Mg2ZnSb2 (Ibam)

The starting structure is a guess, made by putting other elements into another crystal's structure, and relaxing or resizing it with learned potentials.

How was it computed?
VASP relaxed the cell in r2SCAN, with PBE PAW potentials (Mg, Zn, Sb), a 450 eV cutoff, Gaussian smearing of 0.1 eV. A copy was also relaxed with PBEsol (VASP) and the machine-learned potential PET-OMat-S.

Computing times, on virtual CPUs of a shared Intel Xeon server
Method | k-points | One run
r2SCAN (VASP) | 7×7×7 | not given
r2SCAN (GPAW) | 7×7×7 | 18 min on 8 CPUs
PBEsol (VASP) | 7×7×7 | not given
HSE06 (VASP) | 6×6×6 | not given
HSE12s (VASP) | 4×4×4 | not given
PET-OMat-S | n/a | under 1 s on 1 CPU
One run is the wall time to compute the 10-atom cell from scratch, at fixed geometry with those k-points, plus any analysis of its bands, orbitals and charges, which differs between methods. HSE06 (VASP) takes its exact exchange from every second k-point along each axis.

The density of states is a broadened average over interpolated bands, and can be 20% or more from the value at the Fermi level itself.

Where are the atoms?
The crystal is orthorhombic (Ibam). Its primitive cell in extended XYZ format, in Å:
10
Lattice="-3.4158 5.9273 2.9532 3.4158 -5.9273 2.9532 3.4158 5.9273 -2.9532" pbc="T T T"
Mg 1.088 4.508 2.953
Mg 2.327 1.42 0
Mg 1.088 7.347 0
Mg 2.327 -1.42 2.953
Zn 0 0 4.43
Zn 0 0 1.477
Sb 1.624 1.63 2.953
Sb 1.792 4.297 0
Sb -1.792 4.297 2.953
Sb 5.208 1.63 0

What does the calculation predict?
Property | r2SCAN | PBEsol | PET-OMat-S
Formation energy (eV/atom) | −0.291 | −0.228 | −0.220
Volume per atom (Å³) | 23.92 | 23.34 | 24.36
Bulk modulus (GPa) | n/a | n/a | 44
Density of states at E_F (states/eV per atom) | 0.12 | 0.18 | n/a

It has no band gap in r2SCAN, and the states at the Fermi level are mainly Sb p. It has none in HSE06 either.

What has been measured?
A sample of this composition has been made, with a cell that fits P-3m1 (Pao, 2025).

What is known of its stability?
At 0 K, PET-OMat-S finds no imaginary vibration in a supercell of 80 atoms.